Relaxed structures: ZnSe

Biaxial strain was applied to ZnSe in the (001) plane. Positive strain is tensile. The atoms and the rest of the lattice relaxed, so that the only stress is the imposed one.

ZnSe (F-43m), relaxed in AM05 (SIESTA):
{"group": "F-43m", "cell": {"a": 5.7}, "sites": [["Se", "4d", 0.25, 0.25, 0.75], ["Zn", "4a", 0, 0, 0]]}

ZnSe (F-43m), -1.5% biaxial strain in the (001) plane, relaxed in PBEsol (VASP):
{"group": "I-4m2", "cell": {"a": 3.927, "c": 5.739}, "sites": [["Se", "2c", 0, 0.5, 0.25], ["Zn", "2a", 0, 0, 0]]}

ZnSe (F-43m), -1.5% biaxial strain in the (001) plane, relaxed in PBE (GPAW):
{"group": "I-4m2", "cell": {"a": 3.989, "c": 5.824}, "sites": [["Se", "2c", 0, 0.5, 0.25], ["Zn", "2a", 0, 0, 0]]}

ZnSe (F-43m), -1.5% biaxial strain in the (001) plane, relaxed in r2SCAN+D3(BJ) (VASP):
{"group": "I-4m2", "cell": {"a": 3.926, "c": 5.736}, "sites": [["Se", "2c", 0, 0.5, 0.25], ["Zn", "2a", 0, 0, 0]]}

ZnSe (F-43m), -1.5% biaxial strain in the (001) plane, relaxed in AM05 (SIESTA):
{"group": "I-4m2", "cell": {"a": 3.97, "c": 5.802}, "sites": [["Se", "2c", 0, 0.5, 0.25], ["Zn", "2a", 0, 0, 0]]}

ZnSe (F-43m), -0.75% biaxial strain in the (001) plane, relaxed in PBEsol (VASP):
{"group": "I-4m2", "cell": {"a": 3.957, "c": 5.688}, "sites": [["Se", "2c", 0, 0.5, 0.25], ["Zn", "2a", 0, 0, 0]]}

ZnSe (F-43m), -0.75% biaxial strain in the (001) plane, relaxed in PBE (GPAW):
{"group": "I-4m2", "cell": {"a": 4.019, "c": 5.776}, "sites": [["Se", "2c", 0, 0.5, 0.25], ["Zn", "2a", 0, 0, 0]]}

ZnSe (F-43m), -0.75% biaxial strain in the (001) plane, relaxed in r2SCAN+D3(BJ) (VASP):
{"group": "I-4m2", "cell": {"a": 3.956, "c": 5.686}, "sites": [["Se", "2c", 0, 0.5, 0.25], ["Zn", "2a", 0, 0, 0]]}

ZnSe (F-43m), -0.75% biaxial strain in the (001) plane, relaxed in AM05 (SIESTA):
{"group": "I-4m2", "cell": {"a": 4.001, "c": 5.75}, "sites": [["Se", "2c", 0, 0.5, 0.25], ["Zn", "2a", 0, 0, 0]]}

ZnSe (F-43m), +0.75% biaxial strain in the (001) plane, relaxed in PBEsol (VASP):
{"group": "I-4m2", "cell": {"a": 4.017, "c": 5.587}, "sites": [["Se", "2d", 0, 0.5, 0.75], ["Zn", "2a", 0, 0, 0]]}

ZnSe (F-43m), +0.75% biaxial strain in the (001) plane, relaxed in PBE (GPAW):
{"group": "I-4m2", "cell": {"a": 4.08, "c": 5.677}, "sites": [["Se", "2d", 0, 0.5, 0.75], ["Zn", "2a", 0, 0, 0]]}

ZnSe (F-43m), +0.75% biaxial strain in the (001) plane, relaxed in r2SCAN+D3(BJ) (VASP):
{"group": "I-4m2", "cell": {"a": 4.016, "c": 5.587}, "sites": [["Se", "2d", 0, 0.5, 0.75], ["Zn", "2a", 0, 0, 0]]}

ZnSe (F-43m), +0.75% biaxial strain in the (001) plane, relaxed in AM05 (SIESTA):
{"group": "I-4m2", "cell": {"a": 4.061, "c": 5.648}, "sites": [["Se", "2c", 0, 0.5, 0.25], ["Zn", "2a", 0, 0, 0]]}

ZnSe (F-43m), +1.5% biaxial strain in the (001) plane, relaxed in PBEsol (VASP):
{"group": "I-4m2", "cell": {"a": 4.046, "c": 5.536}, "sites": [["Se", "2d", 0, 0.5, 0.75], ["Zn", "2a", 0, 0, 0]]}

ZnSe (F-43m), +1.5% biaxial strain in the (001) plane, relaxed in PBE (GPAW):
{"group": "I-4m2", "cell": {"a": 4.11, "c": 5.627}, "sites": [["Se", "2c", 0, 0.5, 0.25], ["Zn", "2a", 0, 0, 0]]}

ZnSe (F-43m), +1.5% biaxial strain in the (001) plane, relaxed in r2SCAN+D3(BJ) (VASP):
{"group": "I-4m2", "cell": {"a": 4.046, "c": 5.536}, "sites": [["Se", "2c", 0, 0.5, 0.25], ["Zn", "2a", 0, 0, 0]]}

ZnSe (F-43m), +1.5% biaxial strain in the (001) plane, relaxed in AM05 (SIESTA):
{"group": "I-4m2", "cell": {"a": 4.091, "c": 5.596}, "sites": [["Se", "2c", 0, 0.5, 0.25], ["Zn", "2a", 0, 0, 0]]}

ZnSe (F-43m), +1.5% biaxial strain in the (001) plane, other dimensions held, relaxed in PBEsol (VASP):
{"group": "I-4m2", "cell": {"a": 4.046, "c": 5.638}, "sites": [["Se", "2d", 0, 0.5, 0.75], ["Zn", "2a", 0, 0, 0]]}

ZnSe (F-43m), +1.5% biaxial strain in the (001) plane, other dimensions held, relaxed in PBE (GPAW):
{"group": "I-4m2", "cell": {"a": 4.11, "c": 5.727}, "sites": [["Se", "2c", 0, 0.5, 0.25], ["Zn", "2a", 0, 0, 0]]}

ZnSe (F-43m), +1.5% biaxial strain in the (001) plane, other dimensions held, relaxed in r2SCAN+D3(BJ) (VASP):
{"group": "I-4m2", "cell": {"a": 4.046, "c": 5.637}, "sites": [["Se", "2c", 0, 0.5, 0.25], ["Zn", "2a", 0, 0, 0]]}

ZnSe (F-43m), +1.5% biaxial strain in the (001) plane, other dimensions held, relaxed in AM05 (SIESTA):
{"group": "I-4m2", "cell": {"a": 4.091, "c": 5.701}, "sites": [["Se", "2c", 0, 0.5, 0.25], ["Zn", "2a", 0, 0, 0]]}
